Relaxed structures: Hf3N

In Hf3N, one Hf atom in 18 was replaced by Zr, Mo or Sn. All runs used one cell of 24 atoms, in which the atoms and the lattice relaxed.

Hf3N (started in P6322), relaxed in HISS:
{"group": "P312", "cell": {"a": 5.571, "c": 5.177}, "sites": [["Hf", "6l", 0, 0.3473, 0.2501], ["N", "1d", "1/3", "2/3", 0.5], ["N", "1e", "2/3", "1/3", 0]]}

Hf3N (P6322), relaxed in HSE06:
{"group": "P6_322", "cell": {"a": 5.575, "c": 5.193}, "sites": [["Hf", "6g", 0, 0.3472, 0.5], ["N", "2d", "1/3", "2/3", 0.75]]}

Zr substituting for Hf in Hf3N (P6322), 1 in 18, relaxed in r2SCAN:
24
Lattice="2.781 -4.8219 -5.1861 -5.5621 0.0058 -5.1915 2.781 4.8335 -5.1967" pbc="T T T"
Hf -0.97 -1.667 -12.982
Zr 1.917 0.015 -12.978
Hf -0.969 1.693 -12.977
Hf -1.817 -3.138 -10.384
Hf 0.967 -1.66 -10.379
Hf -1.92 0.011 -10.385
Hf 3.644 0.009 -10.377
Hf 0.963 1.693 -10.379
Hf -1.821 3.16 -10.389
N 0.004 -3.196 -9.092
N -2.78 1.613 -9.088
N 2.781 1.617 -9.086
Hf 1.815 -3.144 -7.784
Hf -0.964 -1.658 -7.788
Hf -3.638 0.008 -7.789
Hf 1.927 0.009 -7.787
Hf -0.964 1.676 -7.787
Hf 1.817 3.163 -7.789
N -2.782 -1.598 -6.487
N 2.78 -1.6 -6.488
N 0.006 3.215 -6.481
Hf 0.964 -1.671 -5.189
Hf -1.925 0.01 -5.194
Hf 0.964 1.672 -5.193

Zr substituting for Hf in Hf3N (P6322), 1 in 18, relaxed in PBEsol:
24
Lattice="2.759 -4.782 -5.1559 -5.518 0.0051 -5.1607 2.759 4.7922 -5.1655" pbc="T T T"
Hf -0.96 -1.651 -12.905
Zr 1.9 0.014 -12.902
Hf -0.959 1.673 -12.901
Hf -1.804 -3.117 -10.321
Hf 0.956 -1.644 -10.318
Hf -1.902 0.009 -10.323
Hf 3.617 0.008 -10.315
Hf 0.954 1.674 -10.317
Hf -1.808 3.136 -10.327
N 0.003 -3.172 -9.037
N -2.758 1.6 -9.034
N 2.759 1.603 -9.032
Hf 1.802 -3.122 -7.739
Hf -0.954 -1.643 -7.742
Hf -3.612 0.007 -7.743
Hf 1.908 0.008 -7.741
Hf -0.954 1.659 -7.742
Hf 1.805 3.139 -7.743
N -2.759 -1.586 -6.449
N 2.758 -1.587 -6.45
N 0.006 3.189 -6.444
Hf 0.954 -1.654 -5.158
Hf -1.907 0.01 -5.163
Hf 0.954 1.655 -5.162

Zr substituting for Hf in Hf3N (P6322), 1 in 18, relaxed in HSE06:
24
Lattice="2.7872 -4.8312 -5.1928 -5.5745 0.0041 -5.1966 2.7871 4.8393 -5.2003" pbc="T T T"
Hf -0.973 -1.675 -12.994
Zr 1.931 0.011 -12.991
Hf -0.972 1.693 -12.99
Hf -1.818 -3.144 -10.394
Hf 0.97 -1.671 -10.391
Hf -1.931 0.007 -10.395
Hf 3.645 0.006 -10.389
Hf 0.968 1.694 -10.39
Hf -1.822 3.16 -10.398
N 0.002 -3.208 -9.099
N -2.787 1.615 -9.097
N 2.787 1.617 -9.095
Hf 1.817 -3.149 -7.792
Hf -0.968 -1.669 -7.795
Hf -3.641 0.005 -7.796
Hf 1.936 0.006 -7.794
Hf -0.968 1.682 -7.795
Hf 1.819 3.162 -7.796
N -2.788 -1.604 -6.494
N 2.786 -1.606 -6.495
N 0.004 3.222 -6.49
Hf 0.968 -1.678 -5.195
Hf -1.935 0.008 -5.199
Hf 0.967 1.679 -5.199

Mo substituting for Hf in Hf3N (P6322), 1 in 18, relaxed in r2SCAN:
24
Lattice="2.7822 -4.7826 -5.1561 -5.5517 0.0056 -5.1545 2.7684 4.7698 -5.1517" pbc="T T T"
Hf -0.945 -1.603 -12.869
Mo 1.999 0.004 -12.866
Hf -0.972 1.622 -12.898
Hf 3.6 0.004 -10.355
Hf -1.817 -3.159 -10.306
Hf 0.949 -1.67 -10.307
Hf -1.93 -0.006 -10.288
Hf 0.964 1.585 -10.349
Hf -1.81 3.144 -10.303
N -0.026 -3.215 -9.006
N -2.777 1.634 -9.015
N 2.767 1.583 -9.031
Hf -0.939 1.675 -7.753
Hf 1.798 3.125 -7.762
Hf 1.816 -3.142 -7.71
Hf -0.942 -1.674 -7.721
Hf -3.621 0.015 -7.712
Hf 1.913 -0.013 -7.741
N -0.033 3.186 -6.451
N -2.763 -1.616 -6.445
N 2.778 -1.6 -6.439
Hf 0.95 1.667 -5.15
Hf 0.963 -1.623 -5.146
Hf -1.934 -0.018 -5.117

Mo substituting for Hf in Hf3N (P6322), 1 in 18, relaxed in PBEsol:
24
Lattice="2.7576 -4.7458 -5.1334 -5.5074 -0.0041 -5.1254 2.7496 4.7235 -5.1171" pbc="T T T"
Hf -0.934 -1.604 -12.799
Mo 1.978 -0.017 -12.801
Hf -0.956 1.587 -12.823
Hf 0.935 -1.663 -10.255
Hf 3.578 -0.004 -10.295
Hf 0.956 1.557 -10.285
Hf -1.808 -3.15 -10.242
Hf -1.91 -0.02 -10.231
Hf -1.798 3.108 -10.239
N -0.022 -3.203 -8.956
N -2.757 1.602 -8.964
N 2.747 1.561 -8.977
Hf 1.804 -3.128 -7.671
Hf -0.934 -1.67 -7.676
Hf -3.596 0.003 -7.672
Hf 1.895 -0.023 -7.698
Hf -0.931 1.646 -7.71
Hf 1.79 3.093 -7.711
N -2.745 -1.61 -6.409
N 2.758 -1.595 -6.405
N -0.032 3.16 -6.418
Hf 0.953 -1.612 -5.12
Hf -1.913 -0.025 -5.095
Hf 0.939 1.65 -5.122

Mo substituting for Hf in Hf3N (P6322), 1 in 18, relaxed in HSE06:
24
Lattice="2.798 -4.791 -5.1752 -5.56 0.0172 -5.1719 2.764 4.7663 -5.1706" pbc="T T T"
Hf -0.981 1.638 -12.952
Hf -0.944 -1.597 -12.914
Mo 2.054 0.027 -12.883
Hf -1.805 -3.159 -10.354
Hf 3.588 -0.005 -10.397
Hf 0.956 1.58 -10.384
Hf -1.815 3.133 -10.36
Hf 0.96 -1.689 -10.334
Hf -1.941 -0.004 -10.317
N 2.768 1.578 -9.07
N -0.024 -3.221 -9.039
N -2.789 1.652 -9.046
Hf -0.941 -1.673 -7.759
Hf 1.924 -0.019 -7.773
Hf -0.945 1.694 -7.79
Hf 1.791 3.118 -7.796
Hf 1.822 -3.143 -7.739
Hf -3.616 0.027 -7.724
N -2.75 -1.619 -6.473
N 2.786 -1.606 -6.462
N -0.04 3.179 -6.468
Hf 0.971 -1.635 -5.171
Hf 0.949 1.666 -5.168
Hf -1.952 -0.024 -5.117

Sn substituting for Hf in Hf3N (P6322), 1 in 18, relaxed in r2SCAN:
24
Lattice="2.7857 -4.7773 -5.117 -5.5707 0.0676 -5.1793 2.7723 4.8895 -5.2282" pbc="T T T"
Sn 1.644 0.161 -12.953
Hf -1.001 1.836 -12.992
Hf -0.981 -1.509 -12.874
Hf 1.003 -1.517 -10.382
Hf 3.606 0.12 -10.411
Hf 0.972 1.746 -10.387
Hf -1.796 3.277 -10.384
Hf -1.826 -3.03 -10.343
Hf -1.954 0.139 -10.344
N 0.056 -2.947 -9.14
N 2.779 1.723 -9.084
N -2.755 1.766 -9.036
Hf 1.949 0.077 -7.785
Hf -0.934 1.731 -7.776
Hf 1.784 3.256 -7.807
Hf 1.766 -3.082 -7.723
Hf -0.952 -1.552 -7.748
Hf -3.615 0.098 -7.735
N -2.771 -1.569 -6.462
N 2.762 -1.537 -6.453
N 0.125 3.094 -6.4
Hf 0.949 -1.567 -5.146
Hf -1.969 0.041 -5.119
Hf 0.987 1.671 -5.098

Sn substituting for Hf in Hf3N (P6322), 1 in 18, relaxed in PBEsol:
24
Lattice="2.7621 -4.7387 -5.0909 -5.521 0.0662 -5.1509 2.7493 4.8492 -5.2006" pbc="T T T"
Sn 1.661 0.154 -12.886
Hf -0.985 1.814 -12.922
Hf -0.967 -1.494 -12.809
Hf -1.812 -3.01 -10.288
Hf 0.996 -1.496 -10.328
Hf -1.927 0.135 -10.288
Hf 3.588 0.12 -10.348
Hf 0.962 1.73 -10.338
Hf -1.784 3.247 -10.325
N 0.055 -2.929 -9.09
N -2.732 1.74 -8.984
N 2.752 1.71 -9.037
Hf 1.771 3.235 -7.767
Hf 1.752 -3.063 -7.683
Hf -0.947 -1.54 -7.709
Hf -3.591 0.095 -7.694
Hf 1.926 0.078 -7.741
Hf -0.928 1.716 -7.731
N -2.749 -1.552 -6.427
N 2.738 -1.527 -6.42
N 0.117 3.082 -6.371
Hf 0.939 -1.553 -5.116
Hf -1.941 0.041 -5.099
Hf 0.979 1.652 -5.072

Sn substituting for Hf in Hf3N (P6322), 1 in 18, relaxed in HISS:
24
Lattice="2.7886 -4.7825 -5.1113 -5.5811 0.0633 -5.1719 2.7782 4.8913 -5.2174" pbc="T T T"
Hf -1.007 1.839 -12.967
Hf -0.988 -1.523 -12.855
Sn 1.631 0.156 -12.93
Hf 1.006 -1.535 -10.366
Hf 3.602 0.113 -10.401
Hf 0.977 1.747 -10.364
Hf -1.797 3.273 -10.365
Hf -1.826 -3.031 -10.329
Hf -1.967 0.135 -10.334
N 0.05 -2.954 -9.124
N 2.79 1.717 -9.07
N -2.757 1.765 -9.024
Hf 1.957 0.074 -7.777
Hf -0.931 1.731 -7.768
Hf 1.785 3.245 -7.794
Hf 1.766 -3.077 -7.713
Hf -0.952 -1.566 -7.731
Hf -3.612 0.093 -7.723
N -2.774 -1.576 -6.451
N 2.766 -1.538 -6.442
N 0.125 3.09 -6.391
Hf 0.954 -1.576 -5.139
Hf -1.983 0.042 -5.107
Hf 0.99 1.68 -5.09

Sn substituting for Hf in Hf3N (P6322), 1 in 18, relaxed in HSE06:
24
Lattice="2.791 -4.7856 -5.1253 -5.585 0.0651 -5.1874 2.7797 4.8966 -5.2342" pbc="T T T"
Sn 1.645 0.158 -12.969
Hf -1.007 1.843 -13.008
Hf -0.987 -1.52 -12.893
Hf -1.828 -3.032 -10.358
Hf 1.008 -1.53 -10.398
Hf -1.966 0.136 -10.363
Hf 3.608 0.117 -10.429
Hf 0.975 1.751 -10.398
Hf -1.8 3.276 -10.397
N 0.051 -2.955 -9.15
N 2.789 1.723 -9.097
N -2.762 1.765 -9.05
Hf -0.955 -1.563 -7.754
Hf 1.958 0.076 -7.798
Hf -0.935 1.735 -7.789
Hf 1.786 3.253 -7.818
Hf 1.768 -3.082 -7.737
Hf -3.617 0.095 -7.746
N -2.779 -1.574 -6.47
N 2.768 -1.539 -6.462
N 0.123 3.099 -6.413
Hf 0.954 -1.575 -5.155
Hf -1.98 0.042 -5.126
Hf 0.992 1.68 -5.105
